Monoclinic TiIrO4 from first principles

The starting structure is that of IrO2 (Pa-3), with half of the Ir replaced by Ti in one ordered arrangement.

The geometry is from PBEsol (Quantum ESPRESSO, 45 Ry cutoff) under symmetry constraints. Values from the machine-learned potential MACE-MPA-0 follow a separate relaxation.

Computing times, on virtual CPUs of a shared server
Method | k-points | One run
PBEsol (Quantum ESPRESSO) | 6×6×6 | 1.9 min on 8 CPUs
MACE-MPA-0 | n/a | under 1 s on 1 CPU
One run is the wall time to compute the 12-atom cell from scratch, at fixed geometry with those k-points, plus any analysis of its bands, orbitals and charges, which differs between methods.

The density of states is a broadened average over interpolated bands, and can be 20% or more from the value at the Fermi level itself.

The crystal is monoclinic (P21/c). Its primitive cell in POSCAR format:
TiIrO4
1.0
4.8828 0 0.0521
0 4.8417 0
0.0523 0 4.8742
O Ti Ir
8 2 2
Direct
0.3499 0.1552 0.847
0.1518 0.8455 0.3419
0.8482 0.3455 0.1581
0.6501 0.6552 0.653
0.6501 0.8448 0.153
0.8482 0.1545 0.6581
0.1518 0.6545 0.8419
0.3499 0.3448 0.347
0.5 0.5 0
0.5 0 0.5
0 0.5 0.5
0 0 0

Formation energy (eV/atom): PBEsol gives −1.835, MACE-MPA-0 gives −1.865
Volume per atom (Å³): PBEsol gives 9.60, MACE-MPA-0 gives 10.09
Bulk modulus (GPa): MACE-MPA-0 gives 248
Density of states within 0.4 eV of E_F (states/eV per atom): PBEsol gives 0.44
Highest phonon at Γ (cm⁻¹): MACE-MPA-0 gives 596

It has no band gap in PBEsol, and the states at the Fermi level are mainly Ir d and O p.

At 0 K, local-orbital PBE in the program CP2K finds it unstable, with imaginary vibration at the zone centre (down to 107i cm⁻¹).